Relaxed structures: Sc4Hf3TaN8

In Sc4Hf3TaN8, one Hf atom in 6 was replaced by Zr or Mo. All runs used one cell of 32 atoms, in which the atoms and the lattice relaxed.

Sc4Hf3TaN8 (R-3m), relaxed in r2SCAN:
{"group": "R-3m", "cell": {"a": 6.336, "c": 15.593}, "sites": [["Hf", "9d", 0, 0.5, 0.5], ["N", "6c", 0, 0, 0.2485], ["N", "18h", 0.0027, 0.5014, 0.2483], ["Sc", "3a", 0, 0, 0], ["Sc", "9e", 0, 0.5, 0], ["Ta", "3b", 0, 0, 0.5]]}

Sc4Hf3TaN8 (R-3m), relaxed in PBEsol:
{"group": "R-3m", "cell": {"a": 6.297, "c": 15.494}, "sites": [["Hf", "9d", 0, 0.5, 0.5], ["N", "6c", 0, 0, 0.2489], ["N", "18h", 0.0035, 0.5017, 0.2485], ["Sc", "3a", 0, 0, 0], ["Sc", "9e", 0, 0.5, 0], ["Ta", "3b", 0, 0, 0.5]]}

Sc4Hf3TaN8 (R-3m), relaxed in HSE06:
{"group": "R-3m", "cell": {"a": 6.32, "c": 15.574}, "sites": [["Hf", "9d", 0, 0.5, 0.5], ["N", "6c", 0, 0, 0.2489], ["N", "18h", 0.0024, 0.5012, 0.2489], ["Sc", "3a", 0, 0, 0], ["Sc", "9e", 0, 0.5, 0], ["Ta", "3b", 0, 0, 0.5]]}

Zr substituting for Hf in Sc4Hf3TaN8 (R-3m), 1 in 6, relaxed in r2SCAN:
{"group": "C2/m", "cell": {"a": 10.986, "b": 6.34, "c": 11.03, "beta": 109.38}, "sites": [["Hf", "2d", 0, 0.5, 0.5], ["Hf", "4e", 0.25, 0.25, 0], ["Hf", "4f", 0.25, 0.25, 0.5], ["N", "4i", 0.1245, 0.5, 0.8779], ["N", "4i", 0.1245, 0, 0.3775], ["N", "4i", 0.1257, 0.5, 0.3777], ["N", "4i", 0.1272, 0, 0.8758], ["N", "8j", 0.1232, 0.2482, 0.622], ["N", "8j", 0.1247, 0.255, 0.1237], ["Sc", "4i", 0.2498, 0, 0.25], ["Sc", "4i", 0.25, 0, 0.7501], ["Sc", "8j", 0.0001, 0.2496, 0.25], ["Ta", "2b", 0, 0.5, 0], ["Ta", "2c", 0, 0, 0.5], ["Zr", "2a", 0, 0, 0]]}

Zr substituting for Hf in Sc4Hf3TaN8 (R-3m), 1 in 6, relaxed in PBEsol:
{"group": "C2/m", "cell": {"a": 10.917, "b": 6.301, "c": 10.959, "beta": 109.39}, "sites": [["Hf", "2d", 0, 0.5, 0.5], ["Hf", "4e", 0.25, 0.25, 0], ["Hf", "4f", 0.25, 0.25, 0.5], ["N", "4i", 0.124, 0.5, 0.8775], ["N", "4i", 0.124, 0, 0.3772], ["N", "4i", 0.1255, 0.5, 0.377], ["N", "4i", 0.1267, 0, 0.8754], ["N", "8j", 0.1232, 0.2476, 0.6224], ["N", "8j", 0.1245, 0.2551, 0.1238], ["Sc", "4i", 0.2498, 0, 0.25], ["Sc", "4i", 0.2499, 0, 0.75], ["Sc", "8j", 0, 0.2497, 0.25], ["Ta", "2b", 0, 0.5, 0], ["Ta", "2c", 0, 0, 0.5], ["Zr", "2a", 0, 0, 0]]}

Zr substituting for Hf in Sc4Hf3TaN8 (R-3m), 1 in 6, relaxed in HSE06:
{"group": "C2/m", "cell": {"a": 10.954, "b": 6.322, "c": 11.013, "beta": 109.35}, "sites": [["Hf", "2d", 0, 0.5, 0.5], ["Hf", "4e", 0.25, 0.25, 0], ["Hf", "4f", 0.25, 0.25, 0.5], ["N", "4i", 0.1243, 0.5, 0.8771], ["N", "4i", 0.1243, 0, 0.3765], ["N", "4i", 0.1254, 0.5, 0.3771], ["N", "4i", 0.1267, 0, 0.8754], ["N", "8j", 0.1236, 0.2484, 0.623], ["N", "8j", 0.1249, 0.2544, 0.1244], ["Sc", "4i", 0.2497, 0, 0.25], ["Sc", "4i", 0.2499, 0.5, 0.2497], ["Sc", "8j", 0.0001, 0.2494, 0.25], ["Ta", "2b", 0, 0.5, 0], ["Ta", "2c", 0, 0, 0.5], ["Zr", "2a", 0, 0, 0]]}

Mo substituting for Hf in Sc4Hf3TaN8 (R-3m), 1 in 6, relaxed in r2SCAN:
{"group": "C2/m", "cell": {"a": 10.941, "b": 6.322, "c": 10.978, "beta": 109.44}, "sites": [["Hf", "2a", 0, 0, 0], ["Hf", "4e", 0.25, 0.25, 0], ["Hf", "4f", 0.25, 0.25, 0.5], ["Mo", "2d", 0, 0.5, 0.5], ["N", "4i", 0.124, 0.5, 0.8762], ["N", "4i", 0.1248, 0, 0.3793], ["N", "4i", 0.1256, 0, 0.8776], ["N", "4i", 0.1291, 0.5, 0.375], ["N", "8j", 0.1236, 0.2516, 0.1228], ["N", "8j", 0.1245, 0.2406, 0.623], ["Sc", "4i", 0.2459, 0.5, 0.7463], ["Sc", "4i", 0.249, 0.5, 0.25], ["Sc", "8j", 0.0002, 0.2542, 0.2542], ["Ta", "2b", 0, 0.5, 0], ["Ta", "2c", 0, 0, 0.5]]}

Mo substituting for Hf in Sc4Hf3TaN8 (R-3m), 1 in 6, relaxed in PBEsol:
{"group": "C2/m", "cell": {"a": 10.87, "b": 6.279, "c": 10.908, "beta": 109.42}, "sites": [["Hf", "2a", 0, 0, 0], ["Hf", "4e", 0.25, 0.25, 0], ["Hf", "4f", 0.25, 0.25, 0.5], ["Mo", "2d", 0, 0.5, 0.5], ["N", "4i", 0.1236, 0.5, 0.876], ["N", "4i", 0.1244, 0, 0.3786], ["N", "4i", 0.1254, 0, 0.8765], ["N", "4i", 0.1276, 0.5, 0.3755], ["N", "8j", 0.1237, 0.2524, 0.1234], ["N", "8j", 0.1237, 0.2431, 0.6227], ["Sc", "4i", 0.2465, 0.5, 0.7469], ["Sc", "4i", 0.2493, 0.5, 0.2505], ["Sc", "8j", 0.0001, 0.2535, 0.2536], ["Ta", "2b", 0, 0.5, 0], ["Ta", "2c", 0, 0, 0.5]]}

Mo substituting for Hf in Sc4Hf3TaN8 (R-3m), 1 in 6, relaxed in HSE06:
{"group": "C2/m", "cell": {"a": 10.907, "b": 6.308, "c": 10.959, "beta": 109.44}, "sites": [["Hf", "2a", 0, 0, 0], ["Hf", "4e", 0.25, 0.25, 0], ["Hf", "4f", 0.25, 0.25, 0.5], ["Mo", "2d", 0, 0.5, 0.5], ["N", "4i", 0.1238, 0.5, 0.875], ["N", "4i", 0.1246, 0, 0.3791], ["N", "4i", 0.1252, 0, 0.8771], ["N", "4i", 0.1296, 0.5, 0.3739], ["N", "8j", 0.1239, 0.2513, 0.1236], ["N", "8j", 0.1246, 0.2393, 0.6237], ["Sc", "4i", 0.2454, 0.5, 0.7462], ["Sc", "4i", 0.2491, 0.5, 0.2502], ["Sc", "8j", 0.0003, 0.2551, 0.2545], ["Ta", "2b", 0, 0.5, 0], ["Ta", "2c", 0, 0, 0.5]]}
